Relaxed structures: Mn2FeNi

Hydrostatic pressure was applied to Mn2FeNi. The atoms and the lattice relaxed at each pressure.

Mn2FeNi (Pmm2), relaxed in SG4 (VASP):
{"group": "Pmm2", "cell": {"a": 2.45, "b": 3.891, "c": 4.272}, "sites": [["Fe", "1c", 0.5, 0, 0.5833], ["Mn", "1a", 0, 0, 0.0879], ["Mn", "1d", 0.5, 0.5, 0.9104], ["Ni", "1b", 0, 0.5, 0.4185]]}

Mn2FeNi (Pmm2), relaxed in LAK (VASP):
{"group": "Pmm2", "cell": {"a": 2.483, "b": 3.949, "c": 4.353}, "sites": [["Fe", "1c", 0.5, 0, 0.5842], ["Mn", "1a", 0, 0, 0.0895], ["Mn", "1d", 0.5, 0.5, 0.9082], ["Ni", "1b", 0, 0.5, 0.4181]]}

Mn2FeNi (Pmm2), at 2 GPa, relaxed in r2SCAN (our DFT code):
{"group": "Pmm2", "cell": {"a": 2.446, "b": 3.884, "c": 4.274}, "sites": [["Fe", "1c", 0.5, 0, 0.5832], ["Mn", "1a", 0, 0, 0.0889], ["Mn", "1d", 0.5, 0.5, 0.9093], ["Ni", "1b", 0, 0.5, 0.4187]]}

Mn2FeNi (Pmm2), at 2 GPa, relaxed in PBEsol (our DFT code):
{"group": "Pmm2", "cell": {"a": 2.443, "b": 3.877, "c": 4.258}, "sites": [["Fe", "1c", 0.5, 0, 0.5831], ["Mn", "1a", 0, 0, 0.0875], ["Mn", "1d", 0.5, 0.5, 0.9107], ["Ni", "1b", 0, 0.5, 0.4187]]}

Mn2FeNi (Pmm2), at 2 GPa, relaxed in SG4 (VASP):
{"group": "Pmm2", "cell": {"a": 2.444, "b": 3.882, "c": 4.262}, "sites": [["Fe", "1c", 0.5, 0, 0.5833], ["Mn", "1a", 0, 0, 0.0879], ["Mn", "1d", 0.5, 0.5, 0.9104], ["Ni", "1b", 0, 0.5, 0.4185]]}

Mn2FeNi (Pmm2), at 2 GPa, relaxed in LDA (VASP):
{"group": "Pmm2", "cell": {"a": 2.421, "b": 3.84, "c": 4.223}, "sites": [["Fe", "1c", 0.5, 0, 0.5833], ["Mn", "1a", 0, 0, 0.0877], ["Mn", "1d", 0.5, 0.5, 0.9106], ["Ni", "1b", 0, 0.5, 0.4184]]}

Mn2FeNi (Pmm2), at 2 GPa, relaxed in LAK (VASP):
{"group": "Pmm2", "cell": {"a": 2.476, "b": 3.941, "c": 4.341}, "sites": [["Fe", "1c", 0.5, 0, 0.5842], ["Mn", "1a", 0, 0, 0.0894], ["Mn", "1d", 0.5, 0.5, 0.9083], ["Ni", "1b", 0, 0.5, 0.4181]]}

Mn2FeNi (Pmm2), at 2 GPa, relaxed in HSE06 (our DFT code):
{"group": "Pmm2", "cell": {"a": 2.44, "b": 3.844, "c": 4.245}, "sites": [["Fe", "1c", 0.5, 0, 0.5857], ["Mn", "1a", 0, 0, 0.0888], ["Mn", "1d", 0.5, 0.5, 0.9061], ["Ni", "1b", 0, 0.5, 0.4194]]}

Mn2FeNi (Pmm2), at 4 GPa, relaxed in r2SCAN (our DFT code):
{"group": "Pmm2", "cell": {"a": 2.441, "b": 3.876, "c": 4.264}, "sites": [["Fe", "1c", 0.5, 0, 0.5832], ["Mn", "1a", 0, 0, 0.0889], ["Mn", "1d", 0.5, 0.5, 0.9093], ["Ni", "1b", 0, 0.5, 0.4186]]}

Mn2FeNi (Pmm2), at 4 GPa, relaxed in PBEsol (our DFT code):
{"group": "Pmm2", "cell": {"a": 2.436, "b": 3.87, "c": 4.249}, "sites": [["Fe", "1c", 0.5, 0, 0.5833], ["Mn", "1a", 0, 0, 0.0878], ["Mn", "1d", 0.5, 0.5, 0.9105], ["Ni", "1b", 0, 0.5, 0.4184]]}

Mn2FeNi (Pmm2), at 4 GPa, relaxed in SG4 (VASP):
{"group": "Pmm2", "cell": {"a": 2.438, "b": 3.874, "c": 4.253}, "sites": [["Fe", "1c", 0.5, 0, 0.5833], ["Mn", "1a", 0, 0, 0.0879], ["Mn", "1d", 0.5, 0.5, 0.9104], ["Ni", "1b", 0, 0.5, 0.4184]]}

Mn2FeNi (Pmm2), at 4 GPa, relaxed in LDA (VASP):
{"group": "Pmm2", "cell": {"a": 2.415, "b": 3.834, "c": 4.215}, "sites": [["Fe", "1c", 0.5, 0, 0.5833], ["Mn", "1a", 0, 0, 0.0878], ["Mn", "1d", 0.5, 0.5, 0.9105], ["Ni", "1b", 0, 0.5, 0.4183]]}

Mn2FeNi (Pmm2), at 4 GPa, relaxed in LAK (VASP):
{"group": "Pmm2", "cell": {"a": 2.471, "b": 3.932, "c": 4.331}, "sites": [["Fe", "1c", 0.5, 0, 0.5841], ["Mn", "1a", 0, 0, 0.0894], ["Mn", "1d", 0.5, 0.5, 0.9084], ["Ni", "1b", 0, 0.5, 0.4181]]}

Mn2FeNi (Pmm2), at 4 GPa, relaxed in HSE06 (our DFT code):
{"group": "Pmm2", "cell": {"a": 2.435, "b": 3.837, "c": 4.236}, "sites": [["Fe", "1c", 0.5, 0, 0.5855], ["Mn", "1a", 0, 0, 0.0889], ["Mn", "1d", 0.5, 0.5, 0.9062], ["Ni", "1b", 0, 0.5, 0.4194]]}

Mn2FeNi (Pmm2), at 6 GPa, relaxed in r2SCAN (our DFT code):
{"group": "Pmm2", "cell": {"a": 2.436, "b": 3.869, "c": 4.255}, "sites": [["Fe", "1c", 0.5, 0, 0.5832], ["Mn", "1a", 0, 0, 0.0889], ["Mn", "1d", 0.5, 0.5, 0.9094], ["Ni", "1b", 0, 0.5, 0.4186]]}

Mn2FeNi (Pmm2), at 6 GPa, relaxed in PBEsol (our DFT code):
{"group": "Pmm2", "cell": {"a": 2.431, "b": 3.862, "c": 4.24}, "sites": [["Fe", "1c", 0.5, 0, 0.5833], ["Mn", "1a", 0, 0, 0.0878], ["Mn", "1d", 0.5, 0.5, 0.9105], ["Ni", "1b", 0, 0.5, 0.4184]]}

Mn2FeNi (Pmm2), at 6 GPa, relaxed in SG4 (VASP):
{"group": "Pmm2", "cell": {"a": 2.433, "b": 3.867, "c": 4.244}, "sites": [["Fe", "1c", 0.5, 0, 0.5833], ["Mn", "1a", 0, 0, 0.0879], ["Mn", "1d", 0.5, 0.5, 0.9104], ["Ni", "1b", 0, 0.5, 0.4183]]}

Mn2FeNi (Pmm2), at 6 GPa, relaxed in LDA (VASP):
{"group": "Pmm2", "cell": {"a": 2.41, "b": 3.827, "c": 4.206}, "sites": [["Fe", "1c", 0.5, 0, 0.5833], ["Mn", "1a", 0, 0, 0.0878], ["Mn", "1d", 0.5, 0.5, 0.9106], ["Ni", "1b", 0, 0.5, 0.4183]]}

Mn2FeNi (Pmm2), at 6 GPa, relaxed in LAK (VASP):
{"group": "Pmm2", "cell": {"a": 2.467, "b": 3.923, "c": 4.319}, "sites": [["Fe", "1c", 0.5, 0, 0.5838], ["Mn", "1a", 0, 0, 0.0894], ["Mn", "1d", 0.5, 0.5, 0.9086], ["Ni", "1b", 0, 0.5, 0.4182]]}

Mn2FeNi (Pmm2), at 6 GPa, relaxed in HSE06 (our DFT code):
{"group": "Pmm2", "cell": {"a": 2.43, "b": 3.829, "c": 4.228}, "sites": [["Fe", "1c", 0.5, 0, 0.5854], ["Mn", "1a", 0, 0, 0.0889], ["Mn", "1d", 0.5, 0.5, 0.9063], ["Ni", "1b", 0, 0.5, 0.4194]]}
